Computed properties of RuPb2TaO6 (Fm-3m)

This crystal was built from ScPb2TaO6 (Fm-3m) by replacing Sc by Ru.

Method
PBE: plane-wave DFT (VASP), gave the structure
SevenNet-l3i5: machine-learned potential, relaxed for itself

Computing times, on virtual CPUs of a shared server
Method | k-points | One run
PBE (VASP) | 7×7×7 | 3.4 min on 1 CPU
SevenNet-l3i5 | n/a | 1.2 s on 1 CPU
One run is the wall time to compute the 10-atom cell from scratch, at fixed geometry with those k-points, plus any analysis of its bands, orbitals and charges, which differs between methods.

The density of states is a broadened average over interpolated bands, and can be 20% or more from the value at the Fermi level itself. PBE often misses the gap of magnetic compounds like this one. Bulk RuPb2TaO6 was computed with parallel spins. At its relaxed geometry under PBE, one antiparallel start ends about 45 meV per magnetic atom higher, and no other order was tried.

Properties
Formation energy (eV/atom): PBE gives −1.633
Spin moment per atom (μB): PBE gives 0.10
Volume per atom (Å³): PBE gives 13.13, SevenNet-l3i5 gives 13.21
Bulk modulus (GPa): SevenNet-l3i5 gives 177
Density of states at E_F (states/eV per atom): PBE gives 0.33

It has no band gap in PBE, and the states at the Fermi level are mainly Ru d and O p.

Stability
At 0 K, SevenNet-l3i5 finds it unstable, with imaginary vibration at the zone centre (down to 91i cm⁻¹).

Structure
The crystal is cubic (Fm-3m). Its primitive cell in extended XYZ format, in Å:
10
Lattice="0 4.0339 4.0339 4.0339 0 4.0339 4.0339 4.0339 0" pbc="T T T"
O 4.034 4.034 2.033
O 4.034 4.034 6.035
O 4.034 6.035 4.034
O 4.034 2.033 4.034
O 6.035 4.034 4.034
O 2.033 4.034 4.034
Ru 0 0 0
Ta 4.034 4.034 4.034
Pb 2.017 2.017 2.017
Pb 6.051 6.051 6.051